Relaxed structures: TaPbS2

In TaPbS2, every Ta atom was replaced by V, Nb or Sb. Each began in the structure of TaPbS2, and the atoms and the lattice relaxed within its symmetry.

TaPbS2 (P63/mmc), relaxed in AM05 (SIESTA):
{"group": "P6_3/mmc", "cell": {"a": 3.325, "c": 17.856}, "sites": [["Pb", "2a", 0, 0, 0], ["S", "4e", 0, 0, 0.1637], ["Ta", "2c", "1/3", "2/3", 0.25]]}

VPbS2 (P63/mmc), relaxed in PBEsol (VASP):
{"group": "P6_3/mmc", "cell": {"a": 3.232, "c": 17.234}, "sites": [["Pb", "2a", 0, 0, 0], ["S", "4e", 0, 0, 0.1678], ["V", "2c", "1/3", "2/3", 0.25]]}

VPbS2 (P63/mmc), relaxed in AM05 (SIESTA):
{"group": "P6_3/mmc", "cell": {"a": 3.24, "c": 17.372}, "sites": [["Pb", "2a", 0, 0, 0], ["S", "4e", 0, 0, 0.1679], ["V", "2c", "1/3", "2/3", 0.25]]}

NbPbS2 (P63/mmc), relaxed in AM05 (SIESTA):
{"group": "P6_3/mmc", "cell": {"a": 3.341, "c": 17.796}, "sites": [["Nb", "2c", "1/3", "2/3", 0.25], ["Pb", "2a", 0, 0, 0], ["S", "4e", 0, 0, 0.1635]]}

SbPbS2 (P63/mmc), unstable to distortion according to a learned potential, relaxed in r2SCAN (VASP):
{"group": "P6_3/mmc", "cell": {"a": 3.735, "c": 18.117}, "sites": [["Pb", "2a", 0, 0, 0], ["S", "4e", 0, 0, 0.1567], ["Sb", "2c", "1/3", "2/3", 0.25]]}

SbPbS2 (P63/mmc), unstable to distortion according to a learned potential, relaxed in PBEsol (VASP):
{"group": "P6_3/mmc", "cell": {"a": 3.673, "c": 18.027}, "sites": [["Pb", "2a", 0, 0, 0], ["S", "4e", 0, 0, 0.1556], ["Sb", "2c", "1/3", "2/3", 0.25]]}

SbPbS2 (P63/mmc), unstable to distortion according to a learned potential, relaxed in AM05 (SIESTA):
{"group": "P6_3/mmc", "cell": {"a": 3.748, "c": 18.135}, "sites": [["Pb", "2a", 0, 0, 0], ["S", "4e", 0, 0, 0.1562], ["Sb", "2c", "1/3", "2/3", 0.25]]}

VPbS2 (P63/mmc), held on the lattice of TaPbS2, relaxed in r2SCAN (VASP):
{"group": "P6_3/mmc", "cell": {"a": 3.362, "c": 17.871}, "sites": [["Pb", "2a", 0, 0, 0], ["S", "4e", 0, 0, 0.1707], ["V", "2c", "1/3", "2/3", 0.25]]}

VPbS2 (P63/mmc), held on the lattice of TaPbS2, relaxed in PBEsol (VASP):
{"group": "P6_3/mmc", "cell": {"a": 3.321, "c": 17.759}, "sites": [["Pb", "2a", 0, 0, 0], ["S", "4e", 0, 0, 0.1705], ["V", "2c", "1/3", "2/3", 0.25]]}

VPbS2 (P63/mmc), held on the lattice of TaPbS2, relaxed in AM05 (SIESTA):
{"group": "P6_3/mmc", "cell": {"a": 3.324, "c": 17.855}, "sites": [["Pb", "2a", 0, 0, 0], ["S", "4e", 0, 0, 0.1704], ["V", "2c", "1/3", "2/3", 0.25]]}
